Mg3ZnS3Te (Pm)

Mg3ZnS3Te was derived from Cd3ZnS3Te (Pm; itself made from CdS by substitution) by replacing Cd by Mg.

Method
We optimised the atoms and lattice with plane-wave PBEsol in GPAW, keeping the symmetry. We then ran the hybrid HSE06 (VASP) on the result. For comparison we relaxed it with the machine-learned potential PET-MAD-S 1.6.

Computing times, on virtual CPUs of a shared Intel Xeon server
Method | k-points | One run
PBEsol (GPAW) | 4×6×4 | 6.4 min on 2 CPUs
HLE17 (VASP) | 4×6×4 | not given
HSEsol (VASP) | 2×4×2 | not given
HSE06 (VASP) | 2×4×2 | not given
PET-MAD-S 1.6 | n/a | under 1 s on 1 CPU
One run is the wall time to compute the 8-atom cell from scratch, at fixed geometry with those k-points, plus any analysis of its bands, orbitals and charges, which differs between methods.

Spin-orbit coupling is left out of the properties listed below, though the crystal holds Te. The formation energy's elemental references include the S8 molecule.

Structure
data_Mg3ZnS3Te
_symmetry_space_group_name_H-M 'Pm'
_symmetry_Int_Tables_number 6
_cell_length_a 6.566
_cell_length_b 4.121
_cell_length_c 7.069
_cell_angle_alpha 90
_cell_angle_beta 90.61
_cell_angle_gamma 90
loop_
_atom_site_label
_atom_site_fract_x
_atom_site_fract_y
_atom_site_fract_z
S1 0.1323 0 0.8427
S2 0.1111 0.5 0.3235
S3 0.6138 0 0.1641
Zn1 0.487 0 0.8567
Mg1 0.0511 0.5 0.6676
Mg2 0.4834 0.5 0.3052
Mg3 0.9899 0 0.1642
Te1 0.6234 0.5 0.676

Zn has 2 S at 2.32 to 2.33 and 2 Te at 2.59 Å.

Stability
At 0 K, PBEsol finds no imaginary vibration at the zone centre.

Properties
Property | PBEsol | HSE06 | PET-MAD-S 1.6
Band gap (eV) | 1.98 | 2.98 | n/a
Formation energy (eV/atom) | −1.133 | n/a | −1.362
Volume per atom (Å³) | 23.91 | n/a | 24.23
Bulk modulus (GPa) | 55 | n/a | 55

In PBEsol the gap is direct; the valence edge is mainly Te p; the conduction edge is mainly S s and Mg s.